Cd3Sn2CuO6 (P4mm)

Cd3Sn2CuO6 was derived from Cd3Sn2ZnO6 (P4mm; itself made from SnO by substitution) by replacing Zn by Cu.

Our DFT code relaxed the cell in rVV10, with our DFT code's soft PAW datasets, plane waves to 420 eV, Gaussian smearing of 0.1 eV.

Computing times, on virtual CPUs of a shared Intel Xeon (Granite Rapids) server
Method | k-points | One run
rVV10 (our DFT code) | 8×8×3 | 2.8 min on 1 CPU
r2SCAN (our DFT code) | 8×8×3 | 98 s on 1 CPU
One run is the wall time to compute the 12-atom cell from scratch, at fixed geometry with those k-points, plus any analysis of its bands, orbitals and charges, which differs between methods.

A machine-learned potential finds that this structure, once disturbed, distorts and gains at least 143 meV per atom. The density of states is a broadened average over interpolated bands, and can be 20% or more from the value at the Fermi level itself. The orbitals' densities at the program's own Fermi level add up to more than the rVV10 density of states. Two such values in three are over 10% too low, and some by half. The geometry comes from the rVV10 functional, which tends to make lattice constants too large, by up to about 3%. A review of the runs doubts the density of states, as the average over energy may be centred away from the program's own Fermi level.

Tetragonal, P4mm (No. 99), with a = 4.088 Å, c = 11.482 Å
O 2c (0, 1/2, 0.9691), 2c (0, 1/2, 0.3406), 2c (0, 1/2, 0.6692)
Cu 1b (1/2, 1/2, 0.6518)
Cd 1a (0, 0, 0.0462), 1a (0, 0, 0.7543), 1b (1/2, 1/2, 0.8966)
Sn 1b (1/2, 1/2, 0.2495), 1a (0, 0, 0.4439)

Method | Formation energy (eV/atom) | Volume per atom (Å³) | Density of states within 0.4 eV of E_F (states/eV per atom)
rVV10 | −0.937 | 15.99 | 0.21

It has no band gap in rVV10, and the states at the Fermi level are mainly O p. Local-orbital LDA in the program CP2K disagrees on the volume per atom, giving 14.54 Å³.